Relaxed structures: CdZn4S3Te2

In CdZn4S3Te2, every Cd atom was replaced by Mg or Hg. Each began in the structure of CdZn4S3Te2, and the atoms and the lattice relaxed within its symmetry.

CdZn4S3Te2 (Imm2), relaxed in AM05 (VASP):
{"group": "Imm2", "cell": {"a": 4.05, "b": 4.085, "c": 28.736}, "sites": [["Cd", "2a", 0, 0, 0.595], ["S", "2b", 0, 0.5, 0.3447], ["S", "2b", 0, 0.5, 0.5426], ["S", "2b", 0, 0.5, 0.7592], ["Te", "2b", 0, 0.5, 0.1604], ["Te", "2b", 0, 0.5, 0.9438], ["Zn", "2a", 0, 0, 0.2157], ["Zn", "2a", 0, 0, 0.3876], ["Zn", "2a", 0, 0, 0.8017], ["Zn", "2a", 0, 0, 0.9993]]}

CdZn4S3Te2 (Imm2), relaxed in vdW-DF-C09 (SIESTA):
{"group": "Imm2", "cell": {"a": 4.08, "b": 4.114, "c": 28.797}, "sites": [["Cd", "2b", 0, 0.5, 0.5949], ["S", "2a", 0, 0, 0.3443], ["S", "2a", 0, 0, 0.5432], ["S", "2a", 0, 0, 0.7595], ["Te", "2a", 0, 0, 0.1601], ["Te", "2a", 0, 0, 0.9437], ["Zn", "2b", 0, 0.5, 0.0001], ["Zn", "2b", 0, 0.5, 0.2161], ["Zn", "2b", 0, 0.5, 0.3867], ["Zn", "2b", 0, 0.5, 0.8015]]}

MgZn4S3Te2 (Imm2), relaxed in PBEsol (our DFT code):
{"group": "Imm2", "cell": {"a": 4.022, "b": 4.058, "c": 28.46}, "sites": [["Mg", "2b", 0, 0.5, 0.5939], ["S", "2a", 0, 0, 0.3448], ["S", "2a", 0, 0, 0.5452], ["S", "2a", 0, 0, 0.7585], ["Te", "2a", 0, 0, 0.1585], ["Te", "2a", 0, 0, 0.9448], ["Zn", "2b", 0, 0.5, 0.0009], ["Zn", "2b", 0, 0.5, 0.2145], ["Zn", "2b", 0, 0.5, 0.3878], ["Zn", "2b", 0, 0.5, 0.8011]]}

MgZn4S3Te2 (Imm2), relaxed in vdW-DF-C09 (SIESTA):
{"group": "Imm2", "cell": {"a": 4.069, "b": 4.106, "c": 28.615}, "sites": [["Mg", "2a", 0, 0, 0.5943], ["S", "2b", 0, 0.5, 0.3443], ["S", "2b", 0, 0.5, 0.5459], ["S", "2b", 0, 0.5, 0.7587], ["Te", "2b", 0, 0.5, 0.1583], ["Te", "2b", 0, 0.5, 0.9446], ["Zn", "2a", 0, 0, 0.0014], ["Zn", "2a", 0, 0, 0.2147], ["Zn", "2a", 0, 0, 0.387], ["Zn", "2a", 0, 0, 0.8009]]}

HgZn4S3Te2 (Imm2), relaxed in PBEsol (our DFT code):
{"group": "Imm2", "cell": {"a": 4.042, "b": 4.077, "c": 28.651}, "sites": [["Hg", "2b", 0, 0.5, 0.5951], ["S", "2a", 0, 0, 0.3446], ["S", "2a", 0, 0, 0.5417], ["S", "2a", 0, 0, 0.7596], ["Te", "2a", 0, 0, 0.1609], ["Te", "2a", 0, 0, 0.9435], ["Zn", "2b", 0, 0.5, 0.2162], ["Zn", "2b", 0, 0.5, 0.3874], ["Zn", "2b", 0, 0.5, 0.8019], ["Zn", "2b", 0, 0.5, 0.9991]]}

HgZn4S3Te2 (Imm2), relaxed in r2SCAN (our DFT code):
{"group": "Imm2", "cell": {"a": 4.072, "b": 4.108, "c": 28.863}, "sites": [["Hg", "2b", 0, 0.5, 0.5953], ["S", "2a", 0, 0, 0.3446], ["S", "2a", 0, 0, 0.5414], ["S", "2a", 0, 0, 0.7597], ["Te", "2a", 0, 0, 0.1611], ["Te", "2a", 0, 0, 0.9433], ["Zn", "2b", 0, 0.5, 0.2163], ["Zn", "2b", 0, 0.5, 0.3874], ["Zn", "2b", 0, 0.5, 0.802], ["Zn", "2b", 0, 0.5, 0.9988]]}

HgZn4S3Te2 (Imm2), relaxed in AM05 (VASP):
{"group": "Imm2", "cell": {"a": 4.056, "b": 4.09, "c": 28.777}, "sites": [["Hg", "2b", 0, 0.5, 0.5953], ["S", "2a", 0, 0, 0.3447], ["S", "2a", 0, 0, 0.5417], ["S", "2a", 0, 0, 0.7595], ["Te", "2a", 0, 0, 0.1608], ["Te", "2a", 0, 0, 0.9435], ["Zn", "2b", 0, 0.5, 0.216], ["Zn", "2b", 0, 0.5, 0.3876], ["Zn", "2b", 0, 0.5, 0.8019], ["Zn", "2b", 0, 0.5, 0.999]]}

HgZn4S3Te2 (Imm2), relaxed in vdW-DF-C09 (SIESTA):
{"group": "Imm2", "cell": {"a": 4.077, "b": 4.119, "c": 28.919}, "sites": [["Hg", "2b", 0, 0.5, 0.5949], ["S", "2a", 0, 0, 0.3443], ["S", "2a", 0, 0, 0.542], ["S", "2a", 0, 0, 0.76], ["Te", "2a", 0, 0, 0.1609], ["Te", "2a", 0, 0, 0.9433], ["Zn", "2b", 0, 0.5, 0.2169], ["Zn", "2b", 0, 0.5, 0.3865], ["Zn", "2b", 0, 0.5, 0.8018], ["Zn", "2b", 0, 0.5, 0.9993]]}

MgZn4S3Te2 (Imm2), held on the lattice of CdZn4S3Te2, relaxed in HSE06 (our DFT code):
{"group": "Imm2", "cell": {"a": 4.087, "b": 4.121, "c": 28.989}, "sites": [["Mg", "2b", 0, 0.5, 0.5941], ["S", "2a", 0, 0, 0.3449], ["S", "2a", 0, 0, 0.5463], ["S", "2a", 0, 0, 0.7579], ["Te", "2a", 0, 0, 0.1574], ["Te", "2a", 0, 0, 0.9454], ["Zn", "2b", 0, 0.5, 0.0013], ["Zn", "2b", 0, 0.5, 0.2134], ["Zn", "2b", 0, 0.5, 0.3884], ["Zn", "2b", 0, 0.5, 0.8009]]}

MgZn4S3Te2 (Imm2), held on the lattice of CdZn4S3Te2, relaxed in PBEsol (our DFT code):
{"group": "Imm2", "cell": {"a": 4.037, "b": 4.073, "c": 28.608}, "sites": [["Mg", "2b", 0, 0.5, 0.594], ["S", "2a", 0, 0, 0.3448], ["S", "2a", 0, 0, 0.5452], ["S", "2a", 0, 0, 0.7585], ["Te", "2a", 0, 0, 0.1585], ["Te", "2a", 0, 0, 0.9448], ["Zn", "2b", 0, 0.5, 0.0008], ["Zn", "2b", 0, 0.5, 0.2144], ["Zn", "2b", 0, 0.5, 0.3879], ["Zn", "2b", 0, 0.5, 0.8012]]}

MgZn4S3Te2 (Imm2), held on the lattice of CdZn4S3Te2, relaxed in r2SCAN (our DFT code):
{"group": "Imm2", "cell": {"a": 4.068, "b": 4.105, "c": 28.81}, "sites": [["Mg", "2b", 0, 0.5, 0.594], ["S", "2a", 0, 0, 0.3448], ["S", "2a", 0, 0, 0.5458], ["S", "2a", 0, 0, 0.7584], ["Te", "2a", 0, 0, 0.1581], ["Te", "2a", 0, 0, 0.945], ["Zn", "2b", 0, 0.5, 0.0009], ["Zn", "2b", 0, 0.5, 0.214], ["Zn", "2b", 0, 0.5, 0.388], ["Zn", "2b", 0, 0.5, 0.801]]}

MgZn4S3Te2 (Imm2), held on the lattice of CdZn4S3Te2, relaxed in vdW-DF-C09 (SIESTA):
{"group": "Imm2", "cell": {"a": 4.08, "b": 4.115, "c": 28.789}, "sites": [["Mg", "2b", 0, 0.5, 0.5943], ["S", "2a", 0, 0, 0.3444], ["S", "2a", 0, 0, 0.5459], ["S", "2a", 0, 0, 0.7585], ["Te", "2a", 0, 0, 0.1582], ["Te", "2a", 0, 0, 0.9447], ["Zn", "2b", 0, 0.5, 0.0013], ["Zn", "2b", 0, 0.5, 0.2146], ["Zn", "2b", 0, 0.5, 0.3872], ["Zn", "2b", 0, 0.5, 0.8009]]}
